Relaxed structures: HfNiSi2

In HfNiSi2, every Ni atom was replaced by Rh or Ir. Each began in the structure of HfNiSi2, and the atoms and the lattice relaxed within its symmetry.

HfNiSi2 (Pmn21), relaxed in AM05 (VASP):
{"group": "Pmn2_1", "cell": {"a": 3.84, "b": 5.589, "c": 5.11}, "sites": [["Hf", "2a", 0, 0.4079, 0.6328], ["Ni", "2a", 0, 0.8962, 0.8635], ["Si", "2a", 0, 0.2549, 0.1403], ["Si", "2a", 0, 0.8622, 0.3634]]}

HfNiSi2 (Pmn21), relaxed in TM (VASP):
{"group": "Pmn2_1", "cell": {"a": 3.848, "b": 5.584, "c": 5.108}, "sites": [["Hf", "2a", 0, 0.4083, 0.6319], ["Ni", "2a", 0, 0.8967, 0.8644], ["Si", "2a", 0, 0.2533, 0.1393], ["Si", "2a", 0, 0.8622, 0.3644]]}

HfNiSi2 (Pmn21), relaxed in r2SCAN+rVV10 (our DFT code):
{"group": "Pmn2_1", "cell": {"a": 3.826, "b": 5.643, "c": 5.118}, "sites": [["Hf", "2a", 0, 0.4115, 0.6327], ["Ni", "2a", 0, 0.8981, 0.8649], ["Si", "2a", 0, 0.2506, 0.1412], ["Si", "2a", 0, 0.861, 0.3612]]}

HfNiSi2 (Pmn21), relaxed in HSE12s (our DFT code):
{"group": "Pmn2_1", "cell": {"a": 3.797, "b": 5.693, "c": 5.161}, "sites": [["Hf", "2a", 0, 0.4103, 0.6331], ["Ni", "2a", 0, 0.9022, 0.8621], ["Si", "2a", 0, 0.2517, 0.1432], ["Si", "2a", 0, 0.8629, 0.3617]]}

HfRhSi2 (Pmn21), relaxed in PBEsol (our DFT code):
{"group": "Pmn2_1", "cell": {"a": 3.922, "b": 5.853, "c": 5.148}, "sites": [["Hf", "2a", 0, 0.4181, 0.639], ["Rh", "2a", 0, 0.9041, 0.8603], ["Si", "2a", 0, 0.2607, 0.1436], ["Si", "2a", 0, 0.8457, 0.3571]]}

HfRhSi2 (Pmn21), relaxed in AM05 (VASP):
{"group": "Pmn2_1", "cell": {"a": 3.92, "b": 5.827, "c": 5.141}, "sites": [["Hf", "2a", 0, 0.4175, 0.6384], ["Rh", "2a", 0, 0.9034, 0.8604], ["Si", "2a", 0, 0.2604, 0.1427], ["Si", "2a", 0, 0.8461, 0.3585]]}

HfRhSi2 (Pmn21), relaxed in TM (VASP):
{"group": "Pmn2_1", "cell": {"a": 3.926, "b": 5.845, "c": 5.146}, "sites": [["Hf", "2a", 0, 0.4176, 0.6375], ["Rh", "2a", 0, 0.9035, 0.861], ["Si", "2a", 0, 0.2605, 0.1416], ["Si", "2a", 0, 0.8448, 0.3599]]}

HfRhSi2 (Pmn21), relaxed in r2SCAN+rVV10 (our DFT code):
{"group": "Pmn2_1", "cell": {"a": 3.909, "b": 5.897, "c": 5.146}, "sites": [["Hf", "2a", 0, 0.4204, 0.6379], ["Rh", "2a", 0, 0.9048, 0.8621], ["Si", "2a", 0, 0.2581, 0.1427], ["Si", "2a", 0, 0.8445, 0.3574]]}

HfRhSi2 (Pmn21), relaxed in HSE12s (our DFT code):
{"group": "Pmn2_1", "cell": {"a": 3.904, "b": 5.89, "c": 5.165}, "sites": [["Hf", "2a", 0, 0.4186, 0.6386], ["Rh", "2a", 0, 0.9059, 0.8599], ["Si", "2a", 0, 0.257, 0.1427], ["Si", "2a", 0, 0.8483, 0.3588]]}

HfRhSi2 (Pmn21), relaxed in HSE06 (our DFT code):
{"group": "Pmn2_1", "cell": {"a": 3.913, "b": 5.894, "c": 5.169}, "sites": [["Hf", "2a", 0, 0.4183, 0.6392], ["Rh", "2a", 0, 0.9053, 0.8595], ["Si", "2a", 0, 0.258, 0.1432], ["Si", "2a", 0, 0.8477, 0.3582]]}

HfIrSi2 (Pmn21), relaxed in r2SCAN (our DFT code):
{"group": "Pmn2_1", "cell": {"a": 3.996, "b": 5.766, "c": 5.245}, "sites": [["Hf", "2a", 0, 0.4106, 0.6415], ["Ir", "2a", 0, 0.8958, 0.8533], ["Si", "2a", 0, 0.2571, 0.1411], ["Si", "2a", 0, 0.8527, 0.3641]]}

HfIrSi2 (Pmn21), relaxed in PBEsol (our DFT code):
{"group": "Pmn2_1", "cell": {"a": 4.003, "b": 5.718, "c": 5.228}, "sites": [["Hf", "2a", 0, 0.4084, 0.6418], ["Ir", "2a", 0, 0.8956, 0.8528], ["Si", "2a", 0, 0.2612, 0.1421], ["Si", "2a", 0, 0.8528, 0.3633]]}

HfIrSi2 (Pmn21), relaxed in AM05 (VASP):
{"group": "Pmn2_1", "cell": {"a": 3.999, "b": 5.7, "c": 5.216}, "sites": [["Hf", "2a", 0, 0.4086, 0.6408], ["Ir", "2a", 0, 0.895, 0.8546], ["Si", "2a", 0, 0.2607, 0.1411], ["Si", "2a", 0, 0.8523, 0.3635]]}

HfIrSi2 (Pmn21), relaxed in TM (VASP):
{"group": "Pmn2_1", "cell": {"a": 4.002, "b": 5.706, "c": 5.218}, "sites": [["Hf", "2a", 0, 0.4089, 0.6401], ["Ir", "2a", 0, 0.8954, 0.855], ["Si", "2a", 0, 0.2597, 0.1402], ["Si", "2a", 0, 0.8519, 0.3646]]}

HfIrSi2 (Pmn21), relaxed in r2SCAN+rVV10 (our DFT code):
{"group": "Pmn2_1", "cell": {"a": 3.988, "b": 5.751, "c": 5.229}, "sites": [["Hf", "2a", 0, 0.4107, 0.6409], ["Ir", "2a", 0, 0.8955, 0.8547], ["Si", "2a", 0, 0.2574, 0.1409], ["Si", "2a", 0, 0.8522, 0.3635]]}

HfIrSi2 (Pmn21), relaxed in HSE12s (our DFT code):
{"group": "Pmn2_1", "cell": {"a": 3.996, "b": 5.731, "c": 5.266}, "sites": [["Hf", "2a", 0, 0.4072, 0.6433], ["Ir", "2a", 0, 0.8966, 0.8465], ["Si", "2a", 0, 0.2579, 0.1417], ["Si", "2a", 0, 0.857, 0.3684]]}

HfIrSi2 (Pmn21), relaxed in HSE06 (our DFT code):
{"group": "Pmn2_1", "cell": {"a": 4.003, "b": 5.739, "c": 5.27}, "sites": [["Hf", "2a", 0, 0.4073, 0.6439], ["Ir", "2a", 0, 0.8967, 0.8463], ["Si", "2a", 0, 0.259, 0.1423], ["Si", "2a", 0, 0.8564, 0.3674]]}

HfRhSi2 (Pmn21), held on the lattice of HfNiSi2, relaxed in r2SCAN (our DFT code):
{"group": "Pmn2_1", "cell": {"a": 3.83, "b": 5.664, "c": 5.13}, "sites": [["Hf", "2a", 0, 0.4149, 0.6367], ["Rh", "2a", 0, 0.9007, 0.8619], ["Si", "2a", 0, 0.2604, 0.1397], ["Si", "2a", 0, 0.8451, 0.3617]]}

HfRhSi2 (Pmn21), held on the lattice of HfNiSi2, relaxed in PBEsol (our DFT code):
{"group": "Pmn2_1", "cell": {"a": 3.839, "b": 5.613, "c": 5.119}, "sites": [["Hf", "2a", 0, 0.4128, 0.6372], ["Rh", "2a", 0, 0.8998, 0.8611], ["Si", "2a", 0, 0.2633, 0.1404], ["Si", "2a", 0, 0.8458, 0.3613]]}

HfRhSi2 (Pmn21), held on the lattice of HfNiSi2, relaxed in AM05 (VASP):
{"group": "Pmn2_1", "cell": {"a": 3.84, "b": 5.588, "c": 5.11}, "sites": [["Hf", "2a", 0, 0.4119, 0.6366], ["Rh", "2a", 0, 0.8988, 0.8611], ["Si", "2a", 0, 0.2633, 0.1396], ["Si", "2a", 0, 0.8465, 0.3627]]}

HfRhSi2 (Pmn21), held on the lattice of HfNiSi2, relaxed in TM (VASP):
{"group": "Pmn2_1", "cell": {"a": 3.848, "b": 5.586, "c": 5.108}, "sites": [["Hf", "2a", 0, 0.4115, 0.6359], ["Rh", "2a", 0, 0.8986, 0.8616], ["Si", "2a", 0, 0.2636, 0.1385], ["Si", "2a", 0, 0.8458, 0.3641]]}

HfRhSi2 (Pmn21), held on the lattice of HfNiSi2, relaxed in r2SCAN+rVV10 (our DFT code):
{"group": "Pmn2_1", "cell": {"a": 3.825, "b": 5.644, "c": 5.119}, "sites": [["Hf", "2a", 0, 0.4145, 0.6365], ["Rh", "2a", 0, 0.9003, 0.8621], ["Si", "2a", 0, 0.261, 0.1395], ["Si", "2a", 0, 0.8451, 0.3619]]}

HfRhSi2 (Pmn21), held on the lattice of HfNiSi2, relaxed in HSE12s (our DFT code):
{"group": "Pmn2_1", "cell": {"a": 3.798, "b": 5.69, "c": 5.161}, "sites": [["Hf", "2a", 0, 0.4148, 0.6368], ["Rh", "2a", 0, 0.9013, 0.8617], ["Si", "2a", 0, 0.2584, 0.1396], ["Si", "2a", 0, 0.8472, 0.3619]]}

HfRhSi2 (Pmn21), held on the lattice of HfNiSi2, relaxed in HSE06 (our DFT code):
{"group": "Pmn2_1", "cell": {"a": 3.81, "b": 5.69, "c": 5.162}, "sites": [["Hf", "2a", 0, 0.4146, 0.6374], ["Rh", "2a", 0, 0.9009, 0.8613], ["Si", "2a", 0, 0.2593, 0.1399], ["Si", "2a", 0, 0.8466, 0.3614]]}
